CoZnAsBr (R3m)

CoZnAsBr was built from CdZnAsBr (R3m; itself made from ZnSe by substitution) by replacing Cd by Co.

The geometry is from PBEsol (VASP, 450 eV cutoff) under symmetry constraints.

Computing times, on virtual CPUs of a shared server
Method | k-points | One run
PBEsol (VASP) | 11×11×11 | 1.7 min on 1 CPU
One run is the wall time to compute the 4-atom cell from scratch, at fixed geometry with those k-points, plus any analysis of its bands, orbitals and charges, which differs between methods.

The cell's proportions changed by 36% as it relaxed. The density of states is a broadened average over interpolated bands, and can be 20% or more from the value at the Fermi level itself. The properties listed below are for a state with no moment on Co. The formation energy's elemental references include the Br2 molecule. The Fermi velocity is from interpolated bands, which at times puts it 10 to 20% too low.

The crystal is trigonal (R3m). Its primitive cell in JSON:
{"lattice_angstrom": [[-1.7514, 3.0335, 0.0], [1.7514, 3.0335, 0.0], [-1.7514, -1.0112, -7.3604]], "species": ["Zn", "As", "Br", "Co"], "fractional": [[0.0157, 0.9686, 0.9529], [0.1241, 0.7517, 0.6276], [0.6088, 0.7824, 0.1735], [0.5013, 0.9973, 0.496]]}

Property | PBEsol
Formation energy (eV/atom) | −0.100
Volume per atom (Å³) | 19.55
Density of states at E_F (states/eV per atom) | 0.36
Mean Fermi velocity (10⁵ m/s) | 3.6

It has no band gap in PBEsol, and the states at the Fermi level are mainly Co d. The machine-learned potential MACE-MPA-0 has no result, as it relaxes the crystal to another structure.